InBiGaAlSb4 (Ama2)

InBiGaAlSb4 was built from In2GaAlSb4 (I-42m; itself made from InAlSb2 by substitution) by replacing 50% of the In by Bi in an ordered pattern, then rearranging the Al and Ga atoms into a pattern of space group Ama2.

How was it computed?
r2SCAN: meta-GGA DFT (VASP), gave the structure
PBEsol: plane-wave DFT (VASP), relaxed for itself
PET-OMAD-S: machine-learned potential, relaxed for itself

Computing times, on virtual CPUs of a shared Intel Xeon server
Method | k-points | One run
r2SCAN (VASP) | 4×4×3 | not given
r2SCAN (GPAW) | 4×4×3 | 8.7 min on 8 CPUs
PBEsol (VASP) | 4×4×3 | not given
r2SCAN+rVV10 (VASP) | 4×4×3 | not given
HSEsol (VASP) | 2×2×2 | not given
PET-OMAD-S | n/a | under 1 s on 1 CPU
One run is the wall time to compute the 16-atom cell from scratch, at fixed geometry with those k-points, plus any analysis of its bands, orbitals and charges, which differs between methods.

The density of states is a broadened average over interpolated bands, and can be 20% or more from the value at the Fermi level itself.

Where are the atoms?
The crystal is orthorhombic (Ama2). Its primitive cell in POSCAR format:
InBiGaAlSb4
1.0
-3.2106 3.2106 -6.6251
3.2106 -3.2106 -6.6251
-6.4243 -6.4243 0
Al Ga Bi In Sb
2 2 2 2 8
Direct
0.5008 0.5008 0
0.5008 0.5008 0.5
0.999 0.999 0.5
0.999 0.999 0
0.4961 0.0034 0.75
0.0034 0.4961 0.25
0.0003 0.5 0.75
0.5 0.0003 0.25
0.8996 0.8772 0.75
0.408 0.3757 0.25
0.3592 0.8608 0.0139
0.8608 0.3592 0.5139
0.3757 0.408 0.75
0.8772 0.8996 0.25
0.8608 0.3592 0.9861
0.3592 0.8608 0.4861

What does the calculation predict?
Method | Formation energy (eV/atom) | Volume per atom (Å³) | Density of states within 0.4 eV of E_F (states/eV per atom)
r2SCAN | −0.046 | 34.16 | 0.19
PBEsol | 0.061 | 33.63 | 0.26
PET-OMAD-S | 0.048 | 33.47 | n/a

It has no band gap in r2SCAN.

What is known of its stability?
At 0 K, PET-OMAD-S finds almost no stiffness against one strain.